Relaxed structures: Ti2NbMo3N6

In Ti2NbMo3N6, one Ti atom in 8 (site 1 of 2) was replaced by Zr or W. All runs used one cell of 48 atoms, in which the atoms and the lattice relaxed.

Ti2NbMo3N6 (R3), relaxed in r2SCAN+SOC:
{"group": "R3", "cell": {"a": 4.96, "c": 16.872}, "sites": [["Mo", "3a", 0, 0, 0.1674], ["Mo", "3a", 0, 0, 0.3343], ["Mo", "3a", 0, 0, 0.8321], ["N", "9b", 0.0007, 0.324, 0.583], ["N", "9b", 0.0039, 0.6696, 0.4172], ["Nb", "3a", 0, 0, 0.9998], ["Ti", "3a", 0, 0, 0.5004], ["Ti", "3a", 0, 0, 0.6655]]}

Zr substituting for Ti (site 1 of 2) in Ti2NbMo3N6 (R3), 1 in 8, relaxed in r2SCAN:
{"group": "R3", "cell": {"a": 9.956, "c": 16.941}, "sites": [["Mo", "3a", 0, 0, 0.1658], ["Mo", "3a", 0, 0, 0.6656], ["Mo", "3a", 0, 0, 0.8326], ["Mo", "9b", 0.0008, 0.5024, 0.8326], ["Mo", "9b", 0.0029, 0.5008, 0.6656], ["Mo", "9b", 0.1659, 0.8308, 0.5015], ["N", "9b", 0.0003, 0.3385, 0.4176], ["N", "9b", 0.0012, 0.8345, 0.4198], ["N", "9b", 0.0022, 0.6674, 0.5835], ["N", "9b", 0.0025, 0.1677, 0.5822], ["N", "9b", 0.0049, 0.834, 0.7503], ["N", "9b", 0.1637, 0.4948, 0.9133], ["N", "9b", 0.1659, 0.4988, 0.5827], ["N", "9b", 0.1674, 0.6724, 0.7502], ["Nb", "3a", 0, 0, 0.9997], ["Nb", "9b", 0.1675, 0.3375, 0.3337], ["Ti", "3a", 0, 0, 0.5014], ["Ti", "9b", 0.0006, 0.5015, 0.4995], ["Ti", "9b", 0.1662, 0.3336, 0.6679], ["Zr", "3a", 0, 0, 0.3334]]}

Zr substituting for Ti (site 1 of 2) in Ti2NbMo3N6 (R3), 1 in 8, relaxed in PBEsol:
{"group": "R3", "cell": {"a": 9.87, "c": 16.889}, "sites": [["Mo", "3a", 0, 0, 0.1656], ["Mo", "3a", 0, 0, 0.3329], ["Mo", "3a", 0, 0, 0.666], ["Mo", "9b", 0.0004, 0.5008, 0.3328], ["Mo", "9b", 0.0028, 0.5016, 0.1655], ["Mo", "9b", 0.1669, 0.8323, 0.0015], ["N", "9b", 0.0006, 0.8331, 0.9197], ["N", "9b", 0.0021, 0.6673, 0.0829], ["N", "9b", 0.0024, 0.1674, 0.0824], ["N", "9b", 0.0042, 0.8345, 0.2505], ["N", "9b", 0.0043, 0.3338, 0.2507], ["N", "9b", 0.1636, 0.4947, 0.4136], ["N", "9b", 0.1658, 0.4989, 0.0828], ["N", "9b", 0.1667, 0.671, 0.2505], ["Nb", "3a", 0, 0, 0.4999], ["Nb", "9b", 0.168, 0.337, 0.8336], ["Ti", "3a", 0, 0, 0.0012], ["Ti", "9b", 0.0007, 0.5006, 0.9994], ["Ti", "9b", 0.1666, 0.8332, 0.1678], ["Zr", "3a", 0, 0, 0.8335]]}

Zr substituting for Ti (site 1 of 2) in Ti2NbMo3N6 (R3), 1 in 8, relaxed in r2SCAN+SOC:
{"group": "R3", "cell": {"a": 9.957, "c": 16.937}, "sites": [["Mo", "3a", 0, 0, 0.1655], ["Mo", "3a", 0, 0, 0.3326], ["Mo", "3a", 0, 0, 0.6658], ["Mo", "9b", 0.0009, 0.5027, 0.3326], ["Mo", "9b", 0.0029, 0.5006, 0.1657], ["Mo", "9b", 0.1657, 0.8306, 0.0016], ["N", "9b", 0.0003, 0.3385, 0.9176], ["N", "9b", 0.0012, 0.8345, 0.9198], ["N", "9b", 0.0022, 0.6674, 0.0835], ["N", "9b", 0.0025, 0.1677, 0.0822], ["N", "9b", 0.005, 0.834, 0.2502], ["N", "9b", 0.1637, 0.4948, 0.4133], ["N", "9b", 0.1659, 0.4988, 0.0827], ["N", "9b", 0.1675, 0.6725, 0.2501], ["Nb", "3a", 0, 0, 0.4997], ["Nb", "9b", 0.1674, 0.3375, 0.8337], ["Ti", "3a", 0, 0, 0.0015], ["Ti", "9b", 0.0006, 0.5017, 0.9995], ["Ti", "9b", 0.1661, 0.3335, 0.1679], ["Zr", "3a", 0, 0, 0.8334]]}

Zr substituting for Ti (site 1 of 2) in Ti2NbMo3N6 (R3), 1 in 8, relaxed in HSE06:
{"group": "R3", "cell": {"a": 9.877, "c": 16.86}, "sites": [["Mo", "3a", 0, 0, 0.1656], ["Mo", "3a", 0, 0, 0.3326], ["Mo", "3a", 0, 0, 0.6659], ["Mo", "9b", 0.0007, 0.502, 0.3325], ["Mo", "9b", 0.0029, 0.5012, 0.1657], ["Mo", "9b", 0.1664, 0.8314, 0.0015], ["N", "9b", 0.0007, 0.3389, 0.9174], ["N", "9b", 0.0013, 0.8346, 0.9197], ["N", "9b", 0.0023, 0.6678, 0.0834], ["N", "9b", 0.0026, 0.1678, 0.0823], ["N", "9b", 0.0049, 0.8337, 0.2503], ["N", "9b", 0.1636, 0.4948, 0.4134], ["N", "9b", 0.1662, 0.4989, 0.0828], ["N", "9b", 0.1678, 0.6729, 0.2502], ["Nb", "3a", 0, 0, 0.4997], ["Nb", "9b", 0.1678, 0.3375, 0.8336], ["Ti", "3a", 0, 0, 0.0014], ["Ti", "9b", 0.0004, 0.5011, 0.9996], ["Ti", "9b", 0.1666, 0.3337, 0.1679], ["Zr", "3a", 0, 0, 0.8334]]}

W substituting for Ti (site 1 of 2) in Ti2NbMo3N6 (R3), 1 in 8, relaxed in r2SCAN:
{"group": "R3", "cell": {"a": 9.922, "c": 16.902}, "sites": [["Mo", "3a", 0, 0, 0.1661], ["Mo", "3a", 0, 0, 0.6662], ["Mo", "3a", 0, 0, 0.8326], ["Mo", "9b", 0.0001, 0.5007, 0.8328], ["Mo", "9b", 0.0003, 0.5009, 0.1682], ["Mo", "9b", 0.1673, 0.3364, 0.9985], ["N", "9b", 0.0006, 0.339, 0.4173], ["N", "9b", 0.0007, 0.8395, 0.4188], ["N", "9b", 0.0009, 0.1691, 0.9162], ["N", "9b", 0.0015, 0.1669, 0.5835], ["N", "9b", 0.0015, 0.6671, 0.5829], ["N", "9b", 0.004, 0.8322, 0.7503], ["N", "9b", 0.1666, 0.0022, 0.2476], ["N", "9b", 0.1666, 0.6708, 0.7497], ["Nb", "3a", 0, 0, 0.9996], ["Nb", "9b", 0.0021, 0.5003, 0.0003], ["Ti", "3a", 0, 0, 0.502], ["Ti", "9b", 0.0001, 0.5003, 0.3346], ["Ti", "9b", 0.0009, 0.5012, 0.4989], ["W", "3a", 0, 0, 0.335]]}

W substituting for Ti (site 1 of 2) in Ti2NbMo3N6 (R3), 1 in 8, relaxed in PBEsol:
{"group": "R3", "cell": {"a": 9.84, "c": 16.849}, "sites": [["Mo", "3a", 0, 0, 0.166], ["Mo", "3a", 0, 0, 0.3328], ["Mo", "3a", 0, 0, 0.6662], ["Mo", "9b", 0.0001, 0.5005, 0.333], ["Mo", "9b", 0.0004, 0.5008, 0.6681], ["Mo", "9b", 0.1669, 0.3349, 0.4985], ["N", "9b", 0, 0.8381, 0.9183], ["N", "9b", 0.0008, 0.1689, 0.4159], ["N", "9b", 0.0016, 0.1668, 0.0832], ["N", "9b", 0.0016, 0.667, 0.0828], ["N", "9b", 0.0038, 0.8331, 0.2504], ["N", "9b", 0.0045, 0.3334, 0.2507], ["N", "9b", 0.1662, 0.6699, 0.25], ["N", "9b", 0.1667, 0.0021, 0.7481], ["Nb", "3a", 0, 0, 0.4997], ["Nb", "9b", 0.0008, 0.4999, 0.5003], ["Ti", "3a", 0, 0, 0.0016], ["Ti", "9b", 0.0006, 0.5008, 0.999], ["Ti", "9b", 0.1667, 0.8331, 0.1679], ["W", "3a", 0, 0, 0.8348]]}

W substituting for Ti (site 1 of 2) in Ti2NbMo3N6 (R3), 1 in 8, relaxed in r2SCAN+SOC:
{"group": "R3", "cell": {"a": 9.923, "c": 16.895}, "sites": [["Mo", "3a", 0, 0, 0.1661], ["Mo", "3a", 0, 0, 0.6661], ["Mo", "3a", 0, 0, 0.8325], ["Mo", "9b", 0.0002, 0.502, 0.1683], ["Mo", "9b", 0.0003, 0.502, 0.8329], ["Mo", "9b", 0.1664, 0.3363, 0.9985], ["N", "9b", 0.0006, 0.8395, 0.4188], ["N", "9b", 0.0007, 0.3391, 0.4176], ["N", "9b", 0.001, 0.1692, 0.916], ["N", "9b", 0.0014, 0.167, 0.5833], ["N", "9b", 0.0016, 0.667, 0.5834], ["N", "9b", 0.0042, 0.8324, 0.7501], ["N", "9b", 0.1664, 0.0022, 0.2475], ["N", "9b", 0.1668, 0.6709, 0.7494], ["Nb", "3a", 0, 0, 0.9995], ["Nb", "9b", 0.0021, 0.4998, 0.0003], ["Ti", "3a", 0, 0, 0.502], ["Ti", "9b", 0.0001, 0.4995, 0.3346], ["Ti", "9b", 0.0006, 0.5021, 0.4989], ["W", "3a", 0, 0, 0.3349]]}

W substituting for Ti (site 1 of 2) in Ti2NbMo3N6 (R3), 1 in 8, relaxed in HSE06:
{"group": "R3", "cell": {"a": 9.848, "c": 16.811}, "sites": [["Mo", "3a", 0, 0, 0.1661], ["Mo", "3a", 0, 0, 0.3324], ["Mo", "3a", 0, 0, 0.6663], ["Mo", "9b", 0.0002, 0.5015, 0.3329], ["Mo", "9b", 0.0003, 0.5021, 0.6681], ["Mo", "9b", 0.1661, 0.336, 0.4985], ["N", "9b", 0.0007, 0.8394, 0.9186], ["N", "9b", 0.0008, 0.1691, 0.4159], ["N", "9b", 0.0012, 0.667, 0.0832], ["N", "9b", 0.0013, 0.3397, 0.9174], ["N", "9b", 0.0017, 0.1672, 0.0833], ["N", "9b", 0.0044, 0.832, 0.2502], ["N", "9b", 0.1667, 0.0022, 0.7477], ["N", "9b", 0.1673, 0.6712, 0.2496], ["Nb", "3a", 0, 0, 0.4995], ["Nb", "9b", 0.0017, 0.4994, 0.5003], ["Ti", "3a", 0, 0, 0.0019], ["Ti", "9b", 0.0007, 0.5019, 0.9991], ["Ti", "9b", 0.1667, 0.3334, 0.168], ["W", "3a", 0, 0, 0.8348]]}
